Relaxed structures: ZrCl4

In ZrCl4 at 6 GPa, every Cl atom was replaced by H, F or I. Each began in the structure of ZrCl4, and the atoms and the lattice relaxed at 6 GPa within its symmetry.

ZrF4 (Ccce), at 6 GPa, relaxed in r2SCAN+D3(BJ) (VASP):
{"group": "Ccce", "origin": 2, "cell": {"a": 4.935, "b": 9.115, "c": 4.9}, "sites": [["F", "16i", 0.1766, 0.132, 0.4313], ["Zr", "4b", 0, 0.25, 0.75]]}

ZrF4 (started in Ccce), at 6 GPa, relaxed in PBE+D3(BJ) (VASP):
{"group": "P2/c", "cell": {"a": 5.248, "b": 4.923, "c": 4.96, "beta": 118.17}, "sites": [["F", "4g", 0.2647, 0.4329, 0.4544], ["F", "4g", 0.2647, 0.0671, 0.8106], ["Zr", "2f", 0.5, 0.25, 0.25]]}

ZrF4 (Ccce), at 6 GPa, relaxed in LDA (CP2K):
{"group": "Ccce", "origin": 2, "cell": {"a": 4.864, "b": 8.951, "c": 4.832}, "sites": [["F", "16i", 0.1754, 0.1307, 0.9298], ["Zr", "4a", 0, 0.25, 0.25]]}

ZrI4 (P2/c), at 6 GPa, relaxed in r2SCAN+D3(BJ) (VASP):
{"group": "P2/c", "cell": {"a": 6.704, "b": 7.746, "c": 6.669, "beta": 109.09}, "sites": [["I", "4g", 0.2382, 0.1162, 0.9915], ["I", "4g", 0.2407, 0.3731, 0.5077], ["Zr", "2f", 0.5, 0.3433, 0.25]]}

ZrI4 (P2/c), at 6 GPa, relaxed in PBE+D3(BJ) (VASP):
{"group": "P2/c", "cell": {"a": 6.625, "b": 7.665, "c": 6.58, "beta": 108.86}, "sites": [["I", "4g", 0.236, 0.3703, 0.5096], ["I", "4g", 0.2383, 0.1145, 0.9886], ["Zr", "2f", 0.5, 0.3459, 0.25]]}

ZrI4 (P2/c), at 6 GPa, relaxed in LDA (CP2K):
{"group": "P2/c", "cell": {"a": 6.575, "b": 7.626, "c": 6.534, "beta": 108.72}, "sites": [["I", "4g", 0.2368, 0.3707, 0.5105], ["I", "4g", 0.2392, 0.1148, 0.9896], ["Zr", "2f", 0.5, 0.347, 0.25]]}
